Relaxed structures: Co4GeSi3

In Co4GeSi3, one Ge atom in 4 was replaced by Ga, As or In. All runs used one cell of 32 atoms, in which the atoms and the lattice relaxed.

Ga substituting for Ge in Co4GeSi3 (R3), 1 in 4, spin-polarized, relaxed in PBEsol (VASP):
{"group": "R3", "cell": {"a": 12.503, "c": 7.726}, "sites": [["Co", "3a", 0, 0, 0.1506], ["Co", "9b", 0.046, 0.7025, 0.9502], ["Co", "9b", 0.0473, 0.2048, 0.9519], ["Co", "9b", 0.1319, 0.0113, 0.6144], ["Co", "9b", 0.1564, 0.4534, 0.9494], ["Co", "9b", 0.1666, 0.3333, 0.4808], ["Ga", "3a", 0, 0, 0.8436], ["Ge", "9b", 0.1664, 0.8327, 0.177], ["Si", "9b", 0.022, 0.8875, 0.3866], ["Si", "9b", 0.0224, 0.3878, 0.3864], ["Si", "9b", 0.0323, 0.8133, 0.7208], ["Si", "9b", 0.1898, 0.7204, 0.7179]]}

As substituting for Ge in Co4GeSi3 (R3), 1 in 4, relaxed in PBEsol (VASP):
{"group": "R3", "cell": {"a": 12.524, "c": 7.707}, "sites": [["As", "3a", 0, 0, 0.8429], ["Co", "3a", 0, 0, 0.146], ["Co", "9b", 0.0467, 0.2006, 0.9486], ["Co", "9b", 0.0481, 0.7031, 0.9501], ["Co", "9b", 0.1296, 0.0107, 0.6183], ["Co", "9b", 0.155, 0.4525, 0.9506], ["Co", "9b", 0.1667, 0.8332, 0.4816], ["Ge", "9b", 0.0005, 0.4998, 0.8436], ["Si", "9b", 0.0215, 0.3874, 0.3859], ["Si", "9b", 0.0218, 0.8875, 0.3857], ["Si", "9b", 0.0323, 0.8096, 0.7179], ["Si", "9b", 0.1873, 0.7213, 0.7213]]}

In substituting for Ge in Co4GeSi3 (R3), 1 in 4, relaxed in PBEsol (VASP):
{"group": "R3", "cell": {"a": 12.558, "c": 7.81}, "sites": [["Co", "3a", 0, 0, 0.16], ["Co", "9b", 0.0467, 0.7045, 0.9498], ["Co", "9b", 0.0479, 0.2098, 0.9553], ["Co", "9b", 0.1354, 0.0107, 0.6065], ["Co", "9b", 0.1564, 0.4536, 0.9497], ["Co", "9b", 0.1664, 0.8314, 0.48], ["Ge", "9b", 0.1657, 0.8321, 0.1778], ["In", "3a", 0, 0, 0.8434], ["Si", "9b", 0.0221, 0.8866, 0.3864], ["Si", "9b", 0.0233, 0.3875, 0.3876], ["Si", "9b", 0.0341, 0.8121, 0.7171], ["Si", "9b", 0.1896, 0.7221, 0.7221]]}
